Relaxed structures: Ba2BiTaO6

In Ba2BiTaO6, one Ta atom in 4 was replaced by Cr, Co or Pd. All runs used one cell of 40 atoms, in which the atoms and the lattice relaxed.

Cr substituting for Ta in Ba2BiTaO6 (R-3), 1 in 4, spin-polarized, relaxed in r2SCAN:
{"group": "R-3", "cell": {"a": 12.068, "c": 14.655}, "sites": [["Ba", "6c", 0, 0, 0.2541], ["Ba", "18f", 0.0107, 0.5061, 0.2491], ["Bi", "3a", 0, 0, 0], ["Bi", "9e", 0, 0.5, 0], ["Cr", "3b", 0, 0, 0.5], ["O", "18f", 0.0062, 0.7755, 0.7626], ["O", "18f", 0.0215, 0.2825, 0.7472], ["O", "18f", 0.0569, 0.1803, 0.9094], ["O", "18f", 0.0659, 0.9152, 0.4238], ["Ta", "9d", 0, 0.5, 0.5]]}

Cr substituting for Ta in Ba2BiTaO6 (R-3), 1 in 4, spin-polarized, relaxed in PBEsol:
{"group": "R-3", "cell": {"a": 12.021, "c": 14.573}, "sites": [["Ba", "6c", 0, 0, 0.2501], ["Ba", "18f", 0.0112, 0.5071, 0.2499], ["Bi", "3a", 0, 0, 0], ["Bi", "9e", 0, 0.5, 0], ["Cr", "3b", 0, 0, 0.5], ["O", "18f", 0.0057, 0.7792, 0.7634], ["O", "18f", 0.0244, 0.2884, 0.7447], ["O", "18f", 0.0508, 0.1801, 0.9083], ["O", "18f", 0.0631, 0.914, 0.4262], ["Ta", "9d", 0, 0.5, 0.5]]}

Co substituting for Ta in Ba2BiTaO6 (R-3), 1 in 4, spin-polarized, relaxed in r2SCAN:
{"group": "R-3", "cell": {"a": 12.038, "c": 14.648}, "sites": [["Ba", "6c", 0, 0, 0.2537], ["Ba", "18f", 0.0111, 0.5061, 0.2488], ["Bi", "3a", 0, 0, 0], ["Bi", "9e", 0, 0.5, 0], ["Co", "3b", 0, 0, 0.5], ["O", "18f", 0.0045, 0.7729, 0.763], ["O", "18f", 0.0213, 0.2808, 0.746], ["O", "18f", 0.0575, 0.1806, 0.9088], ["O", "18f", 0.0732, 0.9162, 0.4229], ["Ta", "9d", 0, 0.5, 0.5]]}

Co substituting for Ta in Ba2BiTaO6 (R-3), 1 in 4, spin-polarized, relaxed in PBEsol:
{"group": "R-3", "cell": {"a": 11.968, "c": 14.555}, "sites": [["Ba", "6c", 0, 0, 0.2528], ["Ba", "18f", 0.0137, 0.508, 0.2486], ["Bi", "3a", 0, 0, 0], ["Bi", "9e", 0, 0.5, 0], ["Co", "3b", 0, 0, 0.5], ["O", "18f", 0.0034, 0.7758, 0.7644], ["O", "18f", 0.0239, 0.2858, 0.7439], ["O", "18f", 0.0514, 0.1797, 0.9081], ["O", "18f", 0.0705, 0.9167, 0.424], ["Ta", "9d", 0, 0.5, 0.5]]}

Pd substituting for Ta in Ba2BiTaO6 (R-3), 1 in 4, relaxed in r2SCAN:
{"group": "R-3", "cell": {"a": 12.068, "c": 14.696}, "sites": [["Ba", "6c", 0, 0, 0.2537], ["Ba", "18f", 0.0106, 0.5057, 0.2488], ["Bi", "3a", 0, 0, 0], ["Bi", "9e", 0, 0.5, 0], ["O", "18f", 0.0052, 0.7728, 0.7625], ["O", "18f", 0.0206, 0.2801, 0.7471], ["O", "18f", 0.0589, 0.1806, 0.909], ["O", "18f", 0.0747, 0.9124, 0.4193], ["Pd", "3b", 0, 0, 0.5], ["Ta", "9d", 0, 0.5, 0.5]]}

Pd substituting for Ta in Ba2BiTaO6 (R-3), 1 in 4, relaxed in PBEsol:
{"group": "R-3", "cell": {"a": 12.01, "c": 14.596}, "sites": [["Ba", "6c", 0, 0, 0.2534], ["Ba", "18f", 0.0122, 0.5072, 0.2489], ["Bi", "3a", 0, 0, 0], ["Bi", "9e", 0, 0.5, 0], ["O", "18f", 0.0042, 0.7758, 0.7636], ["O", "18f", 0.0228, 0.2847, 0.745], ["O", "18f", 0.0536, 0.1802, 0.9086], ["O", "18f", 0.0732, 0.9117, 0.4198], ["Pd", "3b", 0, 0, 0.5], ["Ta", "9d", 0, 0.5, 0.5]]}
